Relaxed structures from a DFT study of Mo on Si's site in Si2ON2 (Cmc21)

They can include metastable forms and reference structures, such as a clean host or a free molecule. Learned potentials proposed many of the starting structures, and made any amorphous part.

A periodic cell (MoN64O32Si63, charge +2), relaxed in r2SCAN:
160
Lattice="-8.8846 0 9.712 8.8846 0 9.712 -8.8846 11.0019 0" pbc="T T T"
N -6.374 7.543 0.755
Si -2.91 1.934 2.448
Si -1.577 4.672 2.426
Si -6.006 7.4 2.438
Si -7.313 10.153 2.506
O -8.889 9.867 2.609
O -4.437 7.096 2.678
N -1.951 0.692 3.17
N 1.946 0.69 3.177
N -2.512 3.439 3.183
N -6.949 6.18 3.184
N -6.376 8.921 3.193
Si -1.58 0.832 4.847
Si -6.011 3.597 4.823
Si 1.563 0.834 4.874
Si -2.869 3.59 4.857
Si -7.319 6.327 4.859
Si -1.571 6.335 4.852
Si -11.751 9.081 4.857
Si -5.999 9.07 4.877
O -0.006 1.159 5.082
O -4.446 3.908 5.111
O -8.884 6.661 5.112
O -4.435 9.416 5.111
N -6.368 2.068 5.572
N -2.495 2.075 5.606
N 2.495 2.075 5.604
N -6.951 4.808 5.608
N -1.941 4.826 5.607
N -6.377 7.558 5.611
N -2.504 7.569 5.608
N -10.825 10.325 5.604
N -6.946 10.316 5.598
Si -5.926 1.979 7.2
Si -2.822 1.927 7.281
Si 2.849 1.92 7.284
Si -7.341 4.671 7.272
Si -1.567 4.684 7.277
Si 1.563 4.671 7.282
Si -11.746 7.424 7.284
Si -6.012 7.41 7.286
Si -2.873 7.413 7.278
Si -10.451 10.169 7.276
Si -7.318 10.164 7.278
Si -1.606 10.179 7.286
O -4.409 1.6 7.541
O 4.42 1.599 7.52
O -8.899 4.32 7.542
O -0.002 4.348 7.529
O -4.442 7.084 7.535
O -8.885 9.827 7.518
N -6.867 0.652 7.928
N -1.923 0.679 8.036
N 1.927 0.675 8.029
N -6.411 3.4 8.049
N -2.478 3.434 8.035
N 2.483 3.428 8.031
N -10.826 6.182 8.039
N -6.944 6.163 8.039
N -1.939 6.186 8.039
N 1.941 6.179 8.035
N -11.386 8.938 8.036
N -6.39 8.923 8.027
N -2.499 8.925 8.037
Si -1.56 0.826 9.711
Si 1.571 0.825 9.706
Si 7.107 0.825 9.708
Mo -7.312 0.87 9.68
Si -2.818 3.583 9.708
Si 2.847 3.581 9.704
Si -5.957 3.682 9.686
Si -10.469 6.329 9.713
Si -7.33 6.339 9.707
Si -1.567 6.336 9.71
Si 1.555 6.313 9.704
Si -14.845 8.985 9.671
Si -11.736 9.082 9.709
Si -6.026 9.072 9.701
Si -2.894 9.054 9.706
O -4.398 3.941 9.93
O 4.405 3.965 9.946
O -13.326 9.428 9.943
O -4.456 9.398 9.948
O -9.046 1.223 9.979
O 0.004 1.161 9.966
O -8.896 6.651 9.962
O 0.001 6.693 9.954
N -6.291 2.143 10.526
N -2.495 2.067 10.465
N 2.509 2.063 10.455
N 6.27 2.085 10.469
N -10.837 4.816 10.465
N -6.944 4.82 10.467
N -1.911 4.823 10.468
N 1.903 4.808 10.459
N -11.396 7.572 10.465
N -6.388 7.56 10.456
N -2.506 7.563 10.468
N -15.79 10.275 10.488
N -10.826 10.324 10.469
N -6.95 10.313 10.452
N -1.985 10.315 10.464
Si -2.828 1.926 12.145
Si 2.858 1.92 12.131
Si -7.319 4.679 12.148
Si -1.568 4.682 12.148
Si 1.555 4.672 12.136
Si -11.747 7.425 12.143
Si -6.012 7.416 12.126
Si -2.872 7.418 12.142
Si -10.447 10.168 12.141
Si -7.318 10.164 12.123
Si -1.602 10.18 12.137
Si -5.953 1.941 12.246
O -4.405 1.568 12.408
O 4.418 1.586 12.431
O -8.885 4.325 12.371
O -0.005 4.341 12.411
O -4.443 7.087 12.382
O -8.881 9.822 12.384
N -1.909 0.684 12.896
N 1.92 0.68 12.874
N -6.373 3.449 12.913
N -2.504 3.441 12.892
N 2.498 3.438 12.874
N -10.816 6.185 12.889
N -6.951 6.185 12.888
N -1.939 6.189 12.899
N -11.389 8.94 12.893
N -6.373 8.931 12.87
N -2.498 8.932 12.895
Si 1.564 0.826 14.539
Si -5.994 9.063 14.532
Si -1.562 0.832 14.573
Si -6.012 3.599 14.594
Si -2.868 3.588 14.566
Si -7.321 6.332 14.56
Si -1.571 6.332 14.573
Si -11.75 9.078 14.567
O 0.009 1.161 14.848
O -4.44 3.91 14.826
O -8.885 6.668 14.816
O -4.44 9.414 14.814
N -2.502 2.071 15.313
N -6.951 4.828 15.325
N -1.94 4.821 15.324
N -6.377 7.566 15.307
N -2.5 7.573 15.324
N -10.816 10.319 15.323
N -6.957 10.296 15.279
Si -7.335 10.077 16.913
Si -2.905 1.942 16.975
Si -1.586 4.671 16.998
Si -6.004 7.386 16.969
O -4.438 7.1 17.247
O -8.892 9.929 17.291
N -2.006 0.684 17.745
N -6.4 8.908 17.733
N -2.527 3.437 17.75
Si -2.919 3.612 19.418

A periodic cell (MoN64O32Si63, atomic moments summing to 1.8 μB), relaxed in r2SCAN:
160
Lattice="-8.8846 0 9.712 8.8846 0 9.712 -8.8846 11.0019 0" pbc="T T T"
N -6.339 7.526 0.743
Si -2.96 1.939 2.45
Si -1.573 4.669 2.416
Si -6.002 7.414 2.425
Si -7.301 10.156 2.429
O -4.43 7.096 2.692
O -8.893 9.899 2.689
N -1.98 0.707 3.162
N 1.972 0.684 3.16
N -2.52 3.446 3.173
N -6.938 6.182 3.18
N -6.389 8.915 3.193
Si -1.58 0.843 4.832
Si 1.573 0.826 4.833
Si -6.009 3.585 4.831
Si -1.565 6.341 4.845
Si -11.754 9.09 4.849
Si -2.87 3.597 4.85
Si -7.309 6.324 4.855
Si -6.011 9.072 4.859
O -0.001 1.149 5.055
O -4.442 3.928 5.094
O -8.879 6.656 5.103
O -4.441 9.409 5.109
N -6.352 2.065 5.564
N -2.481 2.09 5.601
N 2.483 2.07 5.601
N -6.946 4.808 5.608
N -1.94 4.834 5.6
N -6.379 7.561 5.61
N -2.497 7.576 5.604
N -10.836 10.339 5.6
N -6.943 10.32 5.598
Si -5.972 1.926 7.234
Si -2.833 1.94 7.275
Si 2.838 1.921 7.274
Si -7.32 4.658 7.281
Si -1.564 4.691 7.271
Si 1.569 4.676 7.273
Si -11.746 7.428 7.278
Si -6.016 7.415 7.282
Si -2.869 7.426 7.277
Si -10.458 10.181 7.273
Si -7.318 10.169 7.271
Si -1.585 10.188 7.292
O -4.404 1.638 7.513
O 4.411 1.612 7.505
O -8.893 4.327 7.53
O 0.001 4.364 7.514
O -4.441 7.098 7.529
O -8.889 9.839 7.508
N -6.867 0.641 7.884
N -1.926 0.69 8.035
N 1.926 0.677 8.032
N -6.391 3.411 8.044
N -2.453 3.438 8.035
N 2.463 3.421 8.032
N -10.822 6.187 8.036
N -6.946 6.171 8.033
N -1.939 6.192 8.035
N 1.954 6.174 8.03
N -11.381 8.94 8.031
N -6.391 8.929 8.027
N -2.497 8.932 8.036
Si -1.574 0.838 9.712
Si 1.57 0.829 9.708
Si 7.081 0.879 9.727
Mo -7.476 0.974 9.709
Si -5.929 3.643 9.7
Si -2.822 3.608 9.703
Si 2.827 3.593 9.703
Si 5.922 3.616 9.703
Si -10.465 6.324 9.711
Si -7.318 6.326 9.706
Si -1.553 6.348 9.705
Si 1.572 6.329 9.701
Si -14.897 9.044 9.691
Si -11.755 9.085 9.704
Si -6.023 9.079 9.7
Si -2.881 9.073 9.706
O -4.373 4.049 9.887
O 4.372 4.047 9.911
O 0.011 6.719 9.936
O -13.329 9.406 9.928
O -4.451 9.409 9.943
O -0.001 1.167 9.967
O -8.89 6.635 9.965
O -9.221 1.496 10.059
N -6.385 7.567 10.449
N -2.508 2.084 10.468
N 2.517 2.066 10.46
N 6.09 2.069 10.457
N -6.17 2.159 10.521
N -10.85 4.807 10.459
N -6.923 4.825 10.46
N -1.881 4.831 10.465
N 1.866 4.805 10.455
N -11.385 7.574 10.463
N -2.498 7.573 10.464
N -15.845 10.219 10.475
N -10.834 10.33 10.464
N -6.95 10.318 10.455
N -1.975 10.334 10.461
Si 2.833 1.924 12.147
Si -7.305 4.664 12.132
Si -1.562 4.692 12.147
Si 1.554 4.681 12.138
Si -11.748 7.429 12.139
Si -6.012 7.416 12.12
Si -2.869 7.433 12.138
Si -10.45 10.174 12.135
Si -7.322 10.163 12.128
Si -1.584 10.199 12.134
Si -5.934 1.936 12.189
Si -2.834 1.933 12.154
O -8.882 4.335 12.362
O -0.005 4.353 12.435
O -4.44 7.092 12.374
O -8.886 9.803 12.366
O -4.383 1.583 12.497
O 4.381 1.591 12.511
N -1.888 0.695 12.89
N 1.889 0.684 12.875
N -6.368 3.443 12.911
N 2.488 3.446 12.876
N -2.496 3.454 12.893
N -10.809 6.189 12.882
N -6.947 6.182 12.879
N -1.938 6.2 12.896
N -11.39 8.945 12.892
N -6.371 8.93 12.865
N -2.501 8.946 12.886
Si -6.008 9.063 14.537
Si -1.555 0.836 14.573
Si 1.571 0.819 14.561
Si -6.014 3.585 14.579
Si -2.869 3.59 14.566
Si -7.31 6.327 14.552
Si -1.567 6.337 14.57
Si -11.753 9.089 14.567
O -4.441 3.906 14.831
O -8.878 6.666 14.809
O -4.444 9.408 14.803
O 0.01 1.169 14.853
N -2.496 2.077 15.314
N -6.945 4.823 15.317
N -1.944 4.828 15.325
N -6.365 7.554 15.298
N -2.49 7.583 15.318
N -10.821 10.328 15.324
N -6.977 10.276 15.263
Si -7.304 10.136 16.945
Si -2.906 1.939 16.975
Si -1.581 4.67 17
Si -6.003 7.404 16.974
O -4.431 7.089 17.227
O -8.888 9.908 17.266
N -6.395 8.902 17.727
N -2.025 0.681 17.752
N -2.533 3.441 17.751

A periodic cell (MoN64O32Si63, charge -2, atomic moments summing to 1.7 μB), relaxed in r2SCAN:
160
Lattice="-8.8846 0 9.712 8.8846 0 9.712 -8.8846 11.0019 0" pbc="T T T"
Si -2.864 3.543 0.013
N -6.339 7.525 0.74
Si -2.892 1.903 2.416
Si -1.576 4.662 2.422
Si -6.014 7.429 2.421
Si -7.325 10.178 2.389
O -4.44 7.099 2.693
O -8.894 9.869 2.747
N -1.956 0.686 3.197
N 1.965 0.674 3.192
N -2.502 3.425 3.182
N -6.935 6.176 3.177
N -6.403 8.922 3.188
Si 1.577 0.816 4.849
Si -6.005 3.57 4.845
Si -11.744 9.082 4.848
Si -6.027 9.072 4.847
Si -1.57 0.829 4.854
Si -2.863 3.575 4.851
Si -7.305 6.319 4.851
Si -1.572 6.331 4.856
O 0.004 1.145 5.113
O -4.434 3.911 5.095
O -8.878 6.645 5.093
O -4.451 9.392 5.103
N -6.36 2.057 5.577
N -2.489 2.073 5.619
N 2.497 2.056 5.625
N -6.929 4.811 5.602
N -1.939 4.82 5.612
N -6.386 7.56 5.611
N -2.495 7.573 5.615
N -10.836 10.326 5.621
N -6.946 10.31 5.619
Si -6.03 1.898 7.271
Si -2.875 1.927 7.286
Si 2.882 1.907 7.29
Si -7.308 4.657 7.279
Si -1.57 4.678 7.285
Si 1.575 4.66 7.293
Si -11.748 7.422 7.283
Si -6.015 7.414 7.282
Si -2.866 7.441 7.294
Si -10.466 10.178 7.291
Si -7.317 10.169 7.286
Si -1.568 10.189 7.299
O -4.443 1.605 7.523
O 4.451 1.579 7.525
O 0 4.344 7.536
O -8.889 4.378 7.473
O -4.44 7.096 7.524
O -8.892 9.854 7.538
N -6.961 0.623 7.869
N -1.95 0.686 8.048
N 1.94 0.675 8.046
N -6.376 3.425 8.031
N -2.481 3.431 8.041
N 2.499 3.416 8.044
N -10.828 6.186 8.042
N -6.942 6.175 8.034
N -1.938 6.19 8.039
N 1.955 6.164 8.036
N -11.386 8.933 8.043
N -6.396 8.924 8.036
N -2.513 8.948 8.043
Mo -7.787 1.043 9.637
O -9.145 2.391 9.576
Si -1.589 0.835 9.722
Si 1.567 0.823 9.717
Si 7.561 0.985 9.709
Si -5.997 3.596 9.724
Si -2.866 3.6 9.71
Si 2.879 3.569 9.716
Si -10.469 6.323 9.717
Si -7.323 6.33 9.706
Si -1.563 6.346 9.713
Si 1.589 6.32 9.71
Si -14.938 9.086 9.711
Si -11.775 9.081 9.714
Si -6.016 9.077 9.707
Si -2.854 9.132 9.727
O -4.418 4.001 9.9
O -8.896 6.663 9.948
O 0.015 6.657 9.949
O -13.343 9.394 9.936
O -4.452 9.394 9.947
O -0.009 1.154 9.961
O 4.44 3.916 9.958
N 6.292 2.023 10.471
N -2.516 2.082 10.475
N 2.503 2.057 10.471
N -10.856 4.826 10.474
N -6.928 4.85 10.469
N -1.919 4.826 10.466
N 1.926 4.797 10.46
N -11.385 7.575 10.472
N -6.395 7.57 10.456
N -2.494 7.581 10.458
N -15.882 10.232 10.466
N -10.844 10.325 10.473
N -6.956 10.311 10.461
N -1.969 10.36 10.476
N -6.315 2.183 10.553
Si 2.864 1.912 12.148
Si -7.306 4.656 12.133
Si -1.57 4.683 12.143
Si 1.573 4.671 12.136
Si -11.756 7.423 12.145
Si -6.01 7.405 12.122
Si -2.861 7.441 12.13
Si -10.461 10.176 12.145
Si -7.316 10.161 12.137
Si -1.568 10.195 12.111
Si -5.999 1.936 12.161
Si -2.872 1.931 12.158
O 0 4.349 12.395
O -8.885 4.36 12.388
O -4.434 7.088 12.367
O -8.89 9.826 12.374
O -4.424 1.605 12.47
O 4.422 1.592 12.45
N -1.922 0.692 12.894
N 1.921 0.675 12.884
N -6.395 3.44 12.941
N -2.497 3.447 12.9
N 2.497 3.432 12.885
N -10.827 6.181 12.896
N -6.939 6.175 12.89
N -1.94 6.194 12.892
N -11.388 8.936 12.899
N -6.373 8.918 12.866
N -2.493 8.94 12.895
Si -6.007 9.051 14.54
Si -1.571 0.831 14.579
Si 1.577 0.806 14.57
Si -6.02 3.571 14.592
Si -2.876 3.582 14.577
Si -7.308 6.315 14.562
Si -1.57 6.331 14.566
Si -11.759 9.085 14.576
O 0.006 1.148 14.815
O -4.447 3.906 14.836
O -8.881 6.65 14.811
O -4.439 9.388 14.802
N -2.497 2.076 15.323
N -6.948 4.813 15.336
N -1.957 4.83 15.323
N -6.367 7.542 15.308
N -2.484 7.577 15.325
N -10.846 10.329 15.325
N -6.967 10.261 15.256
Si -7.325 10.117 16.947
Si -2.848 1.91 17.013
Si -1.584 4.668 17.001
Si -6.005 7.407 16.989
O -4.432 7.075 17.223
O -8.895 9.745 17.153
N -1.901 0.695 17.741
N -2.537 3.448 17.742
N -6.383 8.902 17.731

A periodic cell (MoN64O32Si63, charge -3, atomic moments summing to 0.8 μB), relaxed in r2SCAN:
160
Lattice="-8.8846 0 9.712 8.8846 0 9.712 -8.8846 11.0019 0" pbc="T T T"
N -6.358 7.565 0.74
Si -2.863 1.879 2.378
Si -1.555 4.645 2.415
Si -6.03 7.466 2.418
Si -7.345 10.226 2.369
O -4.458 7.108 2.678
O -8.89 9.837 2.79
N -1.986 0.639 3.185
N 2.007 0.69 3.189
N -2.466 3.387 3.163
N -6.938 6.203 3.181
N -6.407 8.955 3.182
Si -1.577 0.798 4.835
Si 1.582 0.835 4.826
Si -2.849 3.543 4.829
Si -1.574 6.302 4.838
Si -6.034 9.092 4.837
Si -2.878 9.052 4.844
Si -5.993 3.578 4.866
Si -7.309 6.333 4.855
O -0.004 1.13 5.077
O -4.413 3.909 5.076
O -8.89 6.633 5.096
O -4.449 9.376 5.097
N -2.495 2.041 5.605
N -6.371 2.085 5.608
N 2.462 2.086 5.627
N -6.911 4.835 5.61
N -1.921 4.784 5.593
N -2.514 7.533 5.595
N -6.412 7.589 5.615
N -10.829 10.295 5.614
N -6.933 10.337 5.621
Si -6.07 1.902 7.336
Si -2.895 1.901 7.276
Si 2.844 1.937 7.286
Si -1.562 4.646 7.267
Si -7.283 4.669 7.294
Si 1.586 4.692 7.286
Si -11.761 7.4 7.284
Si -6.034 7.43 7.284
Si -2.883 7.386 7.273
Si -1.596 10.138 7.272
Si -10.47 10.158 7.286
Si -7.319 10.188 7.281
O -4.458 1.595 7.508
O 4.41 1.624 7.515
O -8.868 4.36 7.488
O 0.015 4.358 7.52
O -4.463 7.078 7.505
O -8.891 9.851 7.531
N 6.836 0.588 8.019
N -7.073 0.733 7.963
N -1.97 0.658 8.043
N 1.914 0.698 8.049
N -2.442 3.388 8.03
N -6.317 3.478 8.032
N -1.953 6.146 8.032
N -10.839 6.154 8.037
N -6.962 6.202 8.042
N 1.948 6.196 8.038
N -11.38 8.908 8.04
N -6.399 8.945 8.038
N -2.517 8.877 8.028
N 2.486 3.443 8.05
Si -1.617 0.825 9.718
Si 1.545 0.845 9.722
Si 7.511 0.766 9.7
Si 6.039 3.503 9.715
Si -5.877 3.612 9.718
Si -2.84 3.602 9.697
Si 2.878 3.586 9.717
Si -10.472 6.295 9.714
Si -7.309 6.313 9.725
Si -1.556 6.309 9.7
Si 1.591 6.349 9.713
Si -2.883 9.046 9.705
Si -14.964 9.147 9.718
Si -11.789 9.065 9.709
Si -6.038 9.085 9.713
O -4.333 4.195 9.817
Mo -7.929 1.304 9.947
O 4.454 3.887 9.935
O 0.01 6.673 9.932
O -13.348 9.398 9.94
O -4.464 9.368 9.941
O -0.037 1.157 9.962
O -8.895 6.616 9.96
N 6.337 1.983 10.425
O -8.691 2.792 10.376
N -2.523 7.51 10.448
N -5.908 2.141 10.471
N -2.554 2.069 10.475
N 2.474 2.083 10.478
N -10.86 4.801 10.471
N -1.833 4.782 10.458
N 1.948 4.829 10.47
N -6.849 4.854 10.486
N -11.394 7.554 10.459
N -6.422 7.591 10.474
N -1.974 10.244 10.466
N -15.919 10.283 10.455
N -10.844 10.305 10.464
N -6.952 10.338 10.471
Si -5.926 1.93 12.108
Si -7.29 4.66 12.13
Si -1.537 4.656 12.142
Si 1.598 4.689 12.148
Si -11.771 7.403 12.131
Si -6.014 7.424 12.138
Si -2.865 7.409 12.128
Si -10.454 10.158 12.135
Si -1.55 10.159 12.11
Si -2.87 1.915 12.17
Si 2.869 1.929 12.152
Si -7.309 10.181 12.152
O 4.435 1.601 12.391
O 0.032 4.349 12.423
O -4.44 7.094 12.376
O -8.88 9.818 12.366
O -8.87 4.469 12.469
O -4.387 1.593 12.62
N -1.9 0.673 12.879
N 1.928 0.695 12.902
N -6.386 3.43 12.912
N -2.466 3.428 12.902
N 2.524 3.45 12.895
N -10.862 6.158 12.887
N -6.918 6.186 12.9
N -1.942 6.162 12.888
N -11.385 8.914 12.882
N -6.371 8.941 12.889
N -2.484 8.904 12.891
Si -1.569 0.802 14.57
Si 1.581 0.834 14.601
Si -2.872 3.55 14.573
Si -6.021 3.577 14.563
Si -7.306 6.33 14.561
Si -1.577 6.304 14.566
Si -6.024 9.086 14.575
Si -2.864 9.057 14.553
O -0.003 1.151 14.81
O -4.441 3.894 14.819
O -8.888 6.645 14.797
O -4.437 9.382 14.804
N -2.511 2.038 15.318
N -6.927 4.83 15.331
N -1.947 4.797 15.323
N -2.503 7.545 15.322
N -6.39 7.571 15.322
N -10.832 10.284 15.292
N -6.955 10.308 15.308
Si -2.876 1.865 17.006
Si -1.566 4.636 16.998
Si -6.028 7.463 17.003
Si -7.354 10.231 17.022
O -4.452 7.099 17.229
O -8.917 9.758 17.166
N -2.487 3.393 17.741
N -6.398 8.96 17.739

A periodic cell (MoN64O32Si63, charge -1, atomic moments summing to 2.6 μB), relaxed in r2SCAN:
160
Lattice="-8.8846 0 9.712 8.8846 0 9.712 -8.8846 11.0019 0" pbc="T T T"
N -6.301 7.444 0.725
Si -1.581 4.653 2.418
Si -6.004 7.371 2.415
Si -7.318 10.117 2.395
Si -2.987 1.932 2.457
O -4.428 7.074 2.705
O -8.911 9.875 2.715
N 1.99 0.612 3.168
N -2.009 0.697 3.176
N -2.535 3.438 3.175
N -6.941 6.136 3.169
N -6.41 8.864 3.183
Si -1.575 0.832 4.832
Si 1.584 0.766 4.822
Si -6.015 3.536 4.824
Si -7.306 6.278 4.846
Si -1.561 6.33 4.847
Si -6.014 9.026 4.842
Si -2.873 3.589 4.854
Si -11.763 9.081 4.851
O 0.01 1.104 5.053
O -4.45 3.903 5.083
O -8.874 6.626 5.101
O -4.444 9.379 5.105
N -6.33 2.009 5.543
N 2.495 2.009 5.599
N -2.444 2.096 5.607
N -6.959 4.759 5.593
N -1.954 4.833 5.609
N -6.364 7.509 5.599
N -2.473 7.576 5.614
N -10.853 10.332 5.607
N -6.947 10.262 5.599
Si -5.947 1.865 7.225
Si -2.801 1.944 7.278
Si 2.856 1.867 7.268
Si -7.319 4.605 7.27
Si 1.572 4.619 7.261
Si -1.562 4.688 7.278
Si -11.74 7.414 7.279
Si -6.007 7.371 7.274
Si -2.852 7.432 7.286
Si -7.318 10.122 7.268
Si -10.46 10.17 7.275
Si -1.554 10.206 7.326
O 4.433 1.565 7.508
O -4.363 1.671 7.497
O -8.903 4.306 7.519
O -0.001 4.335 7.505
O -4.424 7.089 7.528
O -8.893 9.809 7.508
N -6.725 0.54 7.837
N 1.941 0.624 8.032
N -1.904 0.684 8.037
N -6.404 3.357 8.014
N -2.441 3.44 8.049
N 2.458 3.362 8.025
N -6.938 6.125 8.017
N 1.968 6.108 8.02
N -10.813 6.179 8.04
N -1.924 6.194 8.04
N -11.384 8.928 8.033
N -6.397 8.88 8.023
N -2.482 8.942 8.046
Mo -7.674 0.827 9.628
Si -1.564 0.827 9.717
Si 1.583 0.783 9.706
Si -5.992 3.528 9.693
Si -2.856 3.589 9.707
Si 2.814 3.552 9.698
Si 5.883 3.614 9.713
Si -10.463 6.308 9.717
Si -7.313 6.272 9.692
Si -1.553 6.339 9.714
Si 1.58 6.274 9.691
Si -14.903 8.988 9.679
Si -6.022 9.031 9.694
Si -11.761 9.071 9.706
Si -2.871 9.081 9.715
Si 7.099 0.936 9.806
O -4.423 3.95 9.889
O 4.337 4.081 9.894
O 0.02 6.677 9.935
O -13.334 9.371 9.918
O -4.453 9.372 9.938
O 0.016 1.133 9.971
O -8.885 6.609 9.956
O -9.324 1.613 10.374
N 1.828 4.743 10.444
N -6.941 4.774 10.442
N -6.38 7.515 10.435
N -6.954 10.267 10.449
N 2.535 2.019 10.456
N -6.313 2.085 10.493
N -2.487 2.076 10.472
N 5.965 2.061 10.455
N -10.871 4.798 10.465
N -1.93 4.83 10.473
N -11.376 7.565 10.472
N -2.478 7.579 10.47
N -15.885 10.104 10.455
N -10.843 10.321 10.468
N -1.99 10.348 10.474
Si -5.998 1.877 12.121
Si -2.865 1.916 12.148
Si -7.313 4.605 12.113
Si 1.531 4.639 12.13
Si -11.749 7.418 12.148
Si -6.011 7.362 12.105
Si -2.866 7.425 12.139
Si -7.327 10.118 12.123
Si -10.461 10.165 12.14
Si -1.589 10.198 12.142
Si 2.825 1.884 12.151
Si -1.59 4.674 12.15
O -4.419 1.572 12.431
O -8.896 4.327 12.371
O -0.032 4.326 12.427
O -4.434 7.06 12.357
O -8.898 9.782 12.36
O 4.365 1.572 12.559
N -6.379 8.874 12.848
N 1.885 0.636 12.866
N -1.912 0.681 12.9
N -6.396 3.382 12.902
N -2.517 3.434 12.9
N 2.462 3.405 12.869
N -6.935 6.123 12.864
N -10.81 6.178 12.886
N -1.941 6.188 12.9
N -11.391 8.935 12.904
N -2.514 8.939 12.889
Si -7.302 6.267 14.536
Si -6.02 9.004 14.522
Si -1.553 0.827 14.581
Si 1.576 0.767 14.56
Si -6.024 3.521 14.559
Si -2.88 3.572 14.575
Si -1.567 6.324 14.573
Si -11.747 9.086 14.583
O 0.017 1.149 14.838
O -4.455 3.865 14.829
O -8.867 6.63 14.798
O -4.46 9.372 14.8
N -7.019 10.196 15.225
N -2.482 2.07 15.334
N -6.954 4.761 15.303
N -1.963 4.82 15.331
N -6.346 7.484 15.28
N -2.478 7.577 15.321
N -10.821 10.328 15.353
Si -7.255 10.101 16.933
Si -2.884 1.926 17.002
Si -1.589 4.659 17.006
Si -5.995 7.341 16.961
O -4.418 7.041 17.214
O -8.856 9.928 17.303
N -6.397 8.822 17.711
N -1.958 0.711 17.801
N -2.555 3.443 17.762

A periodic cell (MoN64O32Si63, charge +1, atomic moments summing to 0.9 μB), relaxed in r2SCAN:
160
Lattice="-8.8846 0 9.712 8.8846 0 9.712 -8.8846 11.0019 0" pbc="T T T"
N -6.353 7.54 0.752
Si -2.932 1.933 2.45
Si -1.573 4.665 2.422
Si -6 7.409 2.435
Si -7.309 10.151 2.468
O -4.43 7.095 2.686
O -8.892 9.878 2.654
N -1.963 0.697 3.169
N 1.949 0.691 3.165
N -2.516 3.439 3.182
N -6.941 6.184 3.187
N -6.381 8.921 3.196
Si -1.584 0.835 4.844
Si -6.013 3.591 4.838
Si 1.562 0.834 4.855
Si -2.874 3.588 4.857
Si -7.313 6.328 4.862
Si -1.57 6.334 4.85
Si -11.753 9.082 4.854
Si -6.006 9.073 4.871
O -0.008 1.157 5.074
O -4.446 3.916 5.109
O -8.882 6.66 5.109
O -4.438 9.41 5.109
N -6.371 2.069 5.581
N -2.5 2.075 5.607
N 2.483 2.076 5.607
N -6.948 4.812 5.615
N -1.94 4.824 5.605
N -6.382 7.564 5.617
N -2.505 7.567 5.607
N -10.828 10.327 5.603
N -6.944 10.323 5.6
Si -5.971 1.95 7.233
Si -2.845 1.925 7.283
Si 2.839 1.924 7.283
Si -7.329 4.666 7.284
Si -1.568 4.681 7.276
Si 1.565 4.678 7.284
Si -11.744 7.422 7.285
Si -6.015 7.414 7.289
Si -2.875 7.414 7.279
Si -10.452 10.174 7.276
Si -7.315 10.171 7.278
Si -1.603 10.176 7.286
O -4.425 1.603 7.536
O 4.41 1.608 7.513
O -8.894 4.323 7.538
O -0.002 4.356 7.527
O -4.444 7.084 7.534
O -8.883 9.838 7.515
N -6.922 0.657 7.925
N -1.933 0.68 8.038
N 1.924 0.679 8.036
N -2.47 3.428 8.035
N 2.472 3.429 8.037
N -10.823 6.178 8.04
N -6.946 6.17 8.042
N -1.94 6.184 8.039
N 1.948 6.181 8.038
N -11.371 8.932 8.034
N -6.385 8.931 8.031
N -2.506 8.924 8.037
N -6.398 3.41 8.056
Si -1.57 0.831 9.714
Si 1.568 0.83 9.713
Mo -7.38 0.921 9.73
Si 7.108 0.855 9.705
Si -2.817 3.595 9.707
Si 2.838 3.588 9.709
Si 5.95 3.608 9.707
Si -5.929 3.661 9.701
Si -10.461 6.321 9.715
Si -7.317 6.331 9.714
Si -1.557 6.342 9.709
Si 1.567 6.325 9.708
Si -14.849 9.018 9.688
Si -11.729 9.078 9.707
Si -6.02 9.08 9.705
Si -2.882 9.067 9.708
O -9.122 1.422 9.909
O -4.375 4.021 9.904
O 4.393 3.993 9.935
O 0.008 6.708 9.948
O -13.307 9.415 9.937
O -0.002 1.167 9.967
O -8.888 6.638 9.969
O -4.448 9.407 9.957
N -2.509 2.073 10.469
N 2.507 2.068 10.464
N 6.191 2.072 10.466
N -6.205 2.158 10.537
N -10.839 4.807 10.463
N -6.923 4.822 10.47
N -1.886 4.824 10.466
N 1.891 4.811 10.463
N -11.38 7.57 10.466
N -6.386 7.569 10.459
N -2.5 7.569 10.467
N -15.785 10.25 10.488
N -10.82 10.322 10.468
N -6.948 10.319 10.459
N -1.958 10.327 10.457
Si 2.844 1.923 12.145
Si -7.31 4.674 12.143
Si -1.561 4.687 12.148
Si 1.559 4.679 12.143
Si -11.743 7.422 12.141
Si -6.012 7.417 12.13
Si -2.87 7.425 12.141
Si -10.444 10.171 12.14
Si -7.317 10.166 12.132
Si -1.592 10.189 12.135
Si -5.945 1.949 12.23
Si -2.835 1.929 12.154
O -8.881 4.325 12.368
O -0.001 4.348 12.426
O -4.441 7.087 12.38
O -8.88 9.813 12.381
O -4.396 1.579 12.475
O 4.4 1.587 12.466
N -1.899 0.689 12.893
N 1.905 0.683 12.884
N -2.498 3.449 12.893
N 2.494 3.443 12.884
N -6.371 3.453 12.924
N -10.811 6.181 12.887
N -6.951 6.186 12.889
N -1.937 6.194 12.898
N -11.387 8.939 12.891
N -6.369 8.933 12.875
N -2.5 8.94 12.89
Si -6.002 9.067 14.543
Si -1.564 0.83 14.574
Si 1.564 0.824 14.558
Si -6.013 3.597 14.595
Si -2.869 3.587 14.566
Si -7.317 6.333 14.562
Si -1.569 6.333 14.573
Si -11.753 9.078 14.564
O -4.439 3.909 14.835
O -8.885 6.665 14.819
O -4.441 9.41 14.813
O 0.004 1.16 14.854
N -2.505 2.071 15.312
N -6.947 4.83 15.328
N -1.94 4.821 15.325
N -6.374 7.563 15.31
N -2.497 7.574 15.323
N -10.823 10.317 15.321
N -6.963 10.291 15.284
Si -7.331 10.108 16.94
Si -2.911 1.937 16.973
Si -1.581 4.666 16.999
Si -6.003 7.402 16.979
O -4.433 7.098 17.242
O -8.901 9.894 17.275
N -2.033 0.671 17.742
N -6.391 8.914 17.739
N -2.529 3.434 17.751
